Computed properties of Ga2Al2SnO8 (C2/m)

The starting structure is that of Ga4GeO8 (C2/m), with half of the Ga replaced by Al and Ge replaced by Sn in one ordered arrangement.

How was it computed?
Structure relaxed by PBEsol in the program VASP. Also run on that structure: the hybrid HSE06@PBE (GPAW). Relaxed separately: the machine-learned potential SevenNet-0.

Computing times, on virtual CPUs of a shared server
Method | k-points | One run
PBEsol (VASP) | 9×9×9 | not given
r2SCAN (VASP) | 9×9×9 | not given
HSE06@PBE (GPAW) | 5×5×5 | 47 min on 8 CPUs
SevenNet-0 | n/a | under 1 s on 1 CPU
One run is the wall time to compute the 13-atom cell from scratch, at fixed geometry with those k-points, plus any analysis of its bands, orbitals and charges, which differs between methods.

In PBEsol, the valence edge lies off the points of symmetry and was only roughly located, which at times puts the hole mass 10% or more off.

Where are the atoms?
The crystal is monoclinic (C2/m). Its primitive cell in POSCAR format:
Ga2Al2SnO8
1.0
-3.0391 0 0
1.5196 5.9375 -0.0007
1.5196 0.6952 -7.9387
O Al Ga Sn
8 2 2 1
Direct
0.8911 0.4615 0.3207
0.1089 0.5385 0.6793
0.4282 0.778 0.0784
0.5718 0.222 0.9216
0.6484 0.8346 0.4623
0.8292 0.8944 0.7641
0.1708 0.1056 0.2359
0.3516 0.1654 0.5377
0.7591 0.1485 0.3697
0.2409 0.8515 0.6303
0.4629 0.6323 0.2936
0.5371 0.3677 0.7064
0 0 0

Al has 6 O at 1.87 to 2.03 Å; Ga has 4 O at 1.83 to 1.88 Å; Sn has 6 O at 2.03 to 2.07 Å.

What does the calculation predict?
Property | Method and value
Band gap (eV) | PBEsol gives 2.70, HSE06@PBE gives 4.54
Formation energy (eV/atom) | PBEsol gives −2.361, SevenNet-0 gives −2.281
Volume per atom (Å³) | PBEsol gives 11.02, SevenNet-0 gives 11.32
Bulk modulus (GPa) | SevenNet-0 gives 145
Harmonic-mean electron mass (m_e) | PBEsol gives 0.322
Harmonic-mean hole mass (m_e) | PBEsol gives 3.01

In PBEsol the gap is indirect; the valence edge is mainly O p; the conduction edge is mainly O s, Ga s and Sn s.

What is known of its stability?
At 0 K, SevenNet-0 finds no imaginary vibration in a supercell of 26 atoms.